Relaxed structures: NiTiO3

The amount of Mo in NiTiO3 was varied, by putting it in place of one Ti atom in cells of 70, 40 and 20 atoms. In each cell the atoms and the lattice relaxed.

Mo substituting for Ti in NiTiO3 (R-3), 7.14% Mo, spin-polarized, not the ground state, relaxed in r2SCAN (doubtful):
{"group": "R3", "cell": {"a": 13.302, "c": 13.756}, "sites": [["Mo", "3a", 0, 0, 0.6485], ["Ni", "3a", 0, 0, 0.1506], ["Ni", "3a", 0, 0, 0.8527], ["Ni", "9b", 0.0475, 0.2387, 0.5159], ["Ni", "9b", 0.0476, 0.2386, 0.8177], ["Ni", "9b", 0.1429, 0.7143, 0.8492], ["Ni", "9b", 0.143, 0.7142, 0.1504], ["O", "9b", 0.0032, 0.3456, 0.5864], ["O", "9b", 0.012, 0.6757, 0.7469], ["O", "9b", 0.036, 0.5632, 0.9197], ["O", "9b", 0.0405, 0.9081, 0.7489], ["O", "9b", 0.0441, 0.8924, 0.0805], ["O", "9b", 0.0515, 0.5839, 0.2527], ["O", "9b", 0.0564, 0.5683, 0.5862], ["O", "9b", 0.0599, 0.9137, 0.4137], ["O", "9b", 0.1307, 0.0389, 0.2525], ["O", "9b", 0.1339, 0.3842, 0.0802], ["O", "9b", 0.1402, 0.3698, 0.4131], ["O", "9b", 0.1487, 0.0583, 0.5839], ["O", "9b", 0.1519, 0.0443, 0.9198], ["O", "9b", 0.155, 0.3898, 0.7473], ["Ti", "3a", 0, 0, 0.3566], ["Ti", "9b", 0.0469, 0.2376, 0.3102], ["Ti", "9b", 0.0475, 0.238, 0.0233], ["Ti", "9b", 0.1421, 0.7153, 0.3554], ["Ti", "9b", 0.1425, 0.7143, 0.6434]]}

Mo substituting for Ti in NiTiO3 (R-3), 7.14% Mo, spin-polarized, not the ground state, relaxed in PBEsol:
{"group": "R3", "cell": {"a": 13.239, "c": 13.592}, "sites": [["Mo", "3a", 0, 0, 0.649], ["Ni", "3a", 0, 0, 0.1517], ["Ni", "3a", 0, 0, 0.852], ["Ni", "9b", 0.0475, 0.2385, 0.8186], ["Ni", "9b", 0.0479, 0.2386, 0.5145], ["Ni", "9b", 0.143, 0.7142, 0.8483], ["Ni", "9b", 0.1435, 0.7145, 0.1515], ["O", "9b", 0.004, 0.3445, 0.5857], ["O", "9b", 0.0118, 0.6743, 0.7482], ["O", "9b", 0.0353, 0.5637, 0.919], ["O", "9b", 0.0409, 0.9092, 0.7488], ["O", "9b", 0.0434, 0.893, 0.0812], ["O", "9b", 0.0524, 0.5835, 0.252], ["O", "9b", 0.055, 0.5675, 0.5854], ["O", "9b", 0.0591, 0.9122, 0.4145], ["O", "9b", 0.1313, 0.04, 0.2518], ["O", "9b", 0.1351, 0.3852, 0.0812], ["O", "9b", 0.1401, 0.3718, 0.4129], ["O", "9b", 0.1446, 0.0547, 0.5842], ["O", "9b", 0.1508, 0.0434, 0.9189], ["O", "9b", 0.1545, 0.3884, 0.748], ["Ti", "3a", 0, 0, 0.3555], ["Ti", "9b", 0.0469, 0.238, 0.3113], ["Ti", "9b", 0.0476, 0.2382, 0.0225], ["Ti", "9b", 0.1399, 0.7146, 0.3549], ["Ti", "9b", 0.1432, 0.7145, 0.644]]}

Mo substituting for Ti in NiTiO3 (R-3), 12.5% Mo, spin-polarized, not the ground state, relaxed in r2SCAN (doubtful):
{"group": "R3", "cell": {"a": 10.061, "c": 13.776}, "sites": [["Mo", "3a", 0, 0, 0.6487], ["Ni", "3a", 0, 0, 0.1505], ["Ni", "3a", 0, 0, 0.8527], ["Ni", "9b", 0.0009, 0.5008, 0.1508], ["Ni", "9b", 0.0012, 0.5009, 0.8491], ["O", "9b", 0.0061, 0.1584, 0.749], ["O", "9b", 0.0072, 0.6572, 0.7467], ["O", "9b", 0.0082, 0.182, 0.0796], ["O", "9b", 0.0124, 0.8347, 0.5843], ["O", "9b", 0.0167, 0.3396, 0.5862], ["O", "9b", 0.1572, 0.1491, 0.2524], ["O", "9b", 0.1591, 0.6753, 0.5867], ["O", "9b", 0.1739, 0.4906, 0.0801], ["Ti", "3a", 0, 0, 0.3563], ["Ti", "9b", 0.1659, 0.3345, 0.9768], ["Ti", "9b", 0.1663, 0.831, 0.6889]]}

Mo substituting for Ti in NiTiO3 (R-3), 12.5% Mo, spin-polarized, not the ground state, relaxed in PBEsol:
{"group": "R3", "cell": {"a": 10.011, "c": 13.619}, "sites": [["Mo", "3a", 0, 0, 0.6494], ["Ni", "3a", 0, 0, 0.1521], ["Ni", "3a", 0, 0, 0.8525], ["Ni", "9b", 0.0003, 0.5002, 0.848], ["Ni", "9b", 0.0006, 0.5009, 0.1514], ["O", "9b", 0.0051, 0.6566, 0.7473], ["O", "9b", 0.0059, 0.1571, 0.7488], ["O", "9b", 0.0086, 0.1799, 0.08], ["O", "9b", 0.0091, 0.8371, 0.585], ["O", "9b", 0.016, 0.3382, 0.5854], ["O", "9b", 0.1567, 0.151, 0.2517], ["O", "9b", 0.1595, 0.6767, 0.5856], ["O", "9b", 0.1721, 0.4902, 0.0811], ["Ti", "3a", 0, 0, 0.3556], ["Ti", "9b", 0.1666, 0.3351, 0.9776], ["Ti", "9b", 0.1681, 0.8305, 0.6883]]}

Mo substituting for Ti in NiTiO3 (R-3), 25% Mo, spin-polarized, not the ground state, relaxed in r2SCAN (doubtful):
20
Lattice="-2.5171 4.3597 0 2.5171 4.3597 0 0 -2.9065 -9.214" pbc="T T T"
Ti 0 0 -8.946
O 0.745 1.52 -8.088
O -1.573 2.954 -8.088
O 0.828 4.245 -8.088
Ni 0 5.813 -7.108
Ni 0 2.906 -6.639
O -0.964 1.391 -5.719
O 1.795 2.83 -5.719
O -0.831 4.499 -5.719
Ti 0 0 -4.918
Ti 0 5.813 -4.288
O 0.832 1.312 -3.508
O -1.797 2.983 -3.508
O 0.964 4.424 -3.508
Ni 0 2.906 -2.546
Ni 0 0 -2.097
O -0.783 1.567 -1.135
O 1.552 2.898 -1.135
O -0.769 4.254 -1.135
Mo 0 5.813 -0.248

Mo substituting for Ti in NiTiO3 (R-3), 25% Mo, spin-polarized, not the ground state, relaxed in PBEsol:
20
Lattice="-2.4979 4.3265 0 2.4979 4.3265 0 0 -2.8843 -9.1292" pbc="T T T"
Ti 0 0 -8.877
O 0.76 1.515 -8.017
O -1.566 2.911 -8.017
O 0.806 4.227 -8.017
Ni 0 5.769 -7.02
Ni 0 2.884 -6.588
O -0.952 1.394 -5.677
O 1.767 2.805 -5.677
O -0.815 4.454 -5.677
Ti 0 0 -4.858
Ti 0 5.769 -4.26
O 0.814 1.318 -3.462
O -1.763 2.963 -3.462
O 0.95 4.372 -3.462
Ni 0 2.884 -2.51
Ni 0 0 -2.106
O -0.804 1.533 -1.127
O 1.572 2.864 -1.127
O -0.768 4.256 -1.127
Mo 0 5.769 -0.224
